Relaxed structures: RuIr7

In RuIr7, one Ir atom in 28 (next to 12 Ir) was replaced by Mn, Ni or Pt. All runs used one cell of 32 atoms, in which the atoms and the lattice relaxed.

RuIr7 (Fm-3m), relaxed in OFR2 (VASP):
{"group": "Fm-3m", "cell": {"a": 7.66}, "sites": [["Ir", "4b", 0, 0, 0.5], ["Ir", "24d", 0, 0.25, 0.25], ["Ru", "4a", 0, 0, 0]]}

RuIr7 (Fm-3m), relaxed in r2SCAN+rVV10 (our DFT code):
{"group": "Fm-3m", "cell": {"a": 7.651}, "sites": [["Ir", "4b", 0, 0, 0.5], ["Ir", "24d", 0, 0.25, 0.25], ["Ru", "4a", 0, 0, 0]]}

RuIr7 (Fm-3m), relaxed in HSE06 (our DFT code):
{"group": "Fm-3m", "cell": {"a": 7.631}, "sites": [["Ir", "4b", 0, 0, 0.5], ["Ir", "24d", 0, 0.25, 0.25], ["Ru", "4a", 0, 0, 0]]}

Mn substituting for Ir (next to 12 Ir) in RuIr7 (Fm-3m), 1 in 28, spin-polarized, relaxed in r2SCAN (our DFT code):
{"group": "Pm-3m", "cell": {"a": 7.668}, "sites": [["Ir", "3d", 0, 0, 0.5], ["Ir", "12i", 0, 0.2501, 0.2501], ["Ir", "12j", 0.2499, 0.2499, 0.5], ["Mn", "1b", 0.5, 0.5, 0.5], ["Ru", "1a", 0, 0, 0], ["Ru", "3c", 0, 0.5, 0.5]]}

Mn substituting for Ir (next to 12 Ir) in RuIr7 (Fm-3m), 1 in 28, spin-polarized, relaxed in PBEsol (our DFT code):
{"group": "Pm-3m", "cell": {"a": 7.629}, "sites": [["Ir", "3d", 0, 0, 0.5], ["Ir", "12i", 0, 0.2501, 0.2501], ["Ir", "12j", 0.2518, 0.2518, 0.5], ["Mn", "1b", 0.5, 0.5, 0.5], ["Ru", "1a", 0, 0, 0], ["Ru", "3c", 0, 0.5, 0.5]]}

Mn substituting for Ir (next to 12 Ir) in RuIr7 (Fm-3m), 1 in 28, spin-polarized, relaxed in r2SCAN+rVV10 (our DFT code):
{"group": "Pm-3m", "cell": {"a": 7.645}, "sites": [["Ir", "3d", 0, 0, 0.5], ["Ir", "12i", 0, 0.2501, 0.2501], ["Ir", "12j", 0.25, 0.25, 0.5], ["Mn", "1b", 0.5, 0.5, 0.5], ["Ru", "1a", 0, 0, 0], ["Ru", "3c", 0, 0.5, 0.5]]}

Ni substituting for Ir (next to 12 Ir) in RuIr7 (Fm-3m), 1 in 28, relaxed in r2SCAN (our DFT code):
{"group": "Pm-3m", "cell": {"a": 7.655}, "sites": [["Ir", "3d", 0, 0, 0.5], ["Ir", "12i", 0, 0.2501, 0.2501], ["Ir", "12j", 0.2506, 0.2506, 0.5], ["Ni", "1b", 0.5, 0.5, 0.5], ["Ru", "1a", 0, 0, 0], ["Ru", "3c", 0, 0.5, 0.5]]}

Ni substituting for Ir (next to 12 Ir) in RuIr7 (Fm-3m), 1 in 28, relaxed in PBEsol (our DFT code):
{"group": "Pm-3m", "cell": {"a": 7.626}, "sites": [["Ir", "3d", 0, 0, 0.5], ["Ir", "12i", 0, 0.2501, 0.2501], ["Ir", "12j", 0.2506, 0.2506, 0.5], ["Ni", "1b", 0.5, 0.5, 0.5], ["Ru", "1a", 0, 0, 0], ["Ru", "3c", 0, 0.5, 0.5]]}

Ni substituting for Ir (next to 12 Ir) in RuIr7 (Fm-3m), 1 in 28, relaxed in r2SCAN+rVV10 (our DFT code):
{"group": "Pm-3m", "cell": {"a": 7.634}, "sites": [["Ir", "3d", 0, 0, 0.5], ["Ir", "12i", 0, 0.2501, 0.2501], ["Ir", "12j", 0.2507, 0.2507, 0.5], ["Ni", "1b", 0.5, 0.5, 0.5], ["Ru", "1a", 0, 0, 0], ["Ru", "3c", 0, 0.5, 0.5]]}

Pt substituting for Ir (next to 12 Ir) in RuIr7 (Fm-3m), 1 in 28, relaxed in r2SCAN (our DFT code):
{"group": "Pm-3m", "cell": {"a": 7.678}, "sites": [["Ir", "3d", 0, 0, 0.5], ["Ir", "12i", 0, 0.25, 0.25], ["Ir", "12j", 0.2482, 0.2482, 0.5], ["Pt", "1b", 0.5, 0.5, 0.5], ["Ru", "1a", 0, 0, 0], ["Ru", "3c", 0, 0.5, 0.5]]}

Pt substituting for Ir (next to 12 Ir) in RuIr7 (Fm-3m), 1 in 28, relaxed in PBEsol (our DFT code):
{"group": "Pm-3m", "cell": {"a": 7.649}, "sites": [["Ir", "3d", 0, 0, 0.5], ["Ir", "12i", 0, 0.25, 0.25], ["Ir", "12j", 0.2483, 0.2483, 0.5], ["Pt", "1b", 0.5, 0.5, 0.5], ["Ru", "1a", 0, 0, 0], ["Ru", "3c", 0, 0.5, 0.5]]}

Pt substituting for Ir (next to 12 Ir) in RuIr7 (Fm-3m), 1 in 28, relaxed in OFR2 (VASP):
{"group": "Pm-3m", "cell": {"a": 7.666}, "sites": [["Ir", "3d", 0, 0, 0.5], ["Ir", "12i", 0, 0.25, 0.25], ["Ir", "12j", 0.2483, 0.2483, 0.5], ["Pt", "1b", 0.5, 0.5, 0.5], ["Ru", "1a", 0, 0, 0], ["Ru", "3c", 0, 0.5, 0.5]]}

Pt substituting for Ir (next to 12 Ir) in RuIr7 (Fm-3m), 1 in 28, relaxed in r2SCAN+rVV10 (our DFT code):
{"group": "Pm-3m", "cell": {"a": 7.656}, "sites": [["Ir", "3d", 0, 0, 0.5], ["Ir", "12i", 0, 0.25, 0.25], ["Ir", "12j", 0.2482, 0.2482, 0.5], ["Pt", "1b", 0.5, 0.5, 0.5], ["Ru", "1a", 0, 0, 0], ["Ru", "3c", 0, 0.5, 0.5]]}

Pt substituting for Ir (next to 12 Ir) in RuIr7 (Fm-3m), 1 in 28, relaxed in HSE06 (our DFT code):
{"group": "Pm-3m", "cell": {"a": 7.637}, "sites": [["Ir", "3d", 0, 0, 0.5], ["Ir", "12i", 0, 0.25, 0.25], ["Ir", "12j", 0.2482, 0.2482, 0.5], ["Pt", "1b", 0.5, 0.5, 0.5], ["Ru", "1a", 0, 0, 0], ["Ru", "3c", 0, 0.5, 0.5]]}
